Relaxed structures: La6In2CO

The amount of Ba in La6In2CO was varied, by putting it in place of one La atom (next to 2 C) in cells of 50, 20 and 10 atoms. In each cell the atoms and the lattice relaxed.

Ba substituting for La (next to 2 C) in La6In2CO (P4/mmm), 3.33% Ba, relaxed in PBE:
{"group": "P2/m", "cell": {"a": 11.57, "b": 10.352, "c": 11.643, "beta": 90.49}, "sites": [["Ba", "1h", 0.5, 0.5, 0.5], ["C", "1f", 0, 0.5, 0.5], ["C", "2n", 0.1997, 0.5, 0.105], ["C", "2n", 0.3907, 0.5, 0.7162], ["In", "2j", 0.5, 0.2435, 0], ["In", "4o", 0.1003, 0.244, 0.8013], ["In", "4o", 0.2964, 0.24, 0.3989], ["La", "1a", 0, 0, 0], ["La", "1b", 0, 0.5, 0], ["La", "1g", 0.5, 0, 0.5], ["La", "2k", 0, 0.252, 0.5], ["La", "2m", 0.0981, 0, 0.2997], ["La", "2m", 0.2007, 0, 0.6001], ["La", "2m", 0.2996, 0, 0.901], ["La", "2m", 0.4001, 0, 0.201], ["La", "2n", 0.0953, 0.5, 0.2991], ["La", "2n", 0.2011, 0.5, 0.5998], ["La", "2n", 0.2991, 0.5, 0.9054], ["La", "2n", 0.3997, 0.5, 0.2031], ["La", "4o", 0.2003, 0.2519, 0.1024], ["La", "4o", 0.3968, 0.2523, 0.706], ["O", "1c", 0, 0, 0.5], ["O", "2m", 0.1994, 0, 0.1001], ["O", "2m", 0.4007, 0, 0.6987]]}

Ba substituting for La (next to 2 C) in La6In2CO (P4/mmm), 8.33% Ba, relaxed in PBE:
{"group": "Fmm2", "cell": {"a": 10.483, "b": 20.857, "c": 10.311}, "sites": [["Ba", "4a", 0, 0, 0.9805], ["C", "8d", 0.2316, 0, 0.4885], ["In", "8c", 0, 0.1319, 0.248], ["In", "8c", 0, 0.134, 0.7465], ["La", "4a", 0, 0, 0.54], ["La", "8b", 0.25, 0.25, 0.2469], ["La", "8c", 0, 0.2483, 0.997], ["La", "8d", 0.2155, 0, 0.2495], ["La", "16e", 0.2429, 0.1233, 0.4927], ["O", "8b", 0.25, 0.25, 0.498]]}

Ba substituting for La (next to 2 C) in La6In2CO (P4/mmm), 16.7% Ba, relaxed in PBE:
10
Lattice="5.2031 -0.0007 0 -0.0007 5.2969 0 0 0 10.401" pbc="T T T"
La 0.03 2.638 0.001
O 2.611 2.638 0.001
La 2.604 5.286 0.001
In 5.177 5.286 2.42
La 2.717 2.636 2.629
C 2.793 2.638 5.201
La 5.189 2.643 5.201
Ba 2.368 5.287 5.201
La 2.717 2.636 7.773
In 5.177 5.286 7.982
